Relaxed structures: TaVMn4Ga2

In TaVMn4Ga2, every Mn atom was replaced by Ti, Cr or Fe. Each began in the structure of TaVMn4Ga2, and the atoms and the lattice relaxed within its symmetry.

TaVTi4Ga2 (I4/mmm), spin-polarized, relaxed in PBEsol:
{"group": "I4/mmm", "cell": {"a": 5.845, "c": 7.229}, "sites": [["Ga", "4c", 0, 0.5, 0], ["Ta", "2b", 0, 0, 0.5], ["Ti", "8f", 0.25, 0.25, 0.25], ["V", "2a", 0, 0, 0]]}

TaVCr4Ga2 (I4/mmm), spin-polarized, relaxed in PBEsol (doubtful):
{"group": "I4/mmm", "cell": {"a": 5.765, "c": 6.274}, "sites": [["Cr", "8f", 0.25, 0.25, 0.25], ["Ga", "4c", 0, 0.5, 0], ["Ta", "2b", 0, 0, 0.5], ["V", "2a", 0, 0, 0]]}

TaVFe4Ga2 (I4/mmm), relaxed in PBEsol:
{"group": "I4/mmm", "cell": {"a": 5.666, "c": 5.948}, "sites": [["Fe", "8f", 0.25, 0.25, 0.25], ["Ga", "4c", 0, 0.5, 0], ["Ta", "2b", 0, 0, 0.5], ["V", "2a", 0, 0, 0]]}

TaVTi4Ga2 (I4/mmm), held on the lattice of TaVMn4Ga2, relaxed in r2SCAN:
{"group": "I4/mmm", "cell": {"a": 5.985, "c": 6.32}, "sites": [["Ga", "4c", 0, 0.5, 0], ["Ta", "2b", 0, 0, 0.5], ["Ti", "8f", 0.25, 0.25, 0.25], ["V", "2a", 0, 0, 0]]}

TaVTi4Ga2 (I4/mmm), held on the lattice of TaVMn4Ga2, relaxed in PBEsol:
{"group": "I4/mmm", "cell": {"a": 5.691, "c": 6.165}, "sites": [["Ga", "4c", 0, 0.5, 0], ["Ta", "2b", 0, 0, 0.5], ["Ti", "8f", 0.25, 0.25, 0.25], ["V", "2a", 0, 0, 0]]}
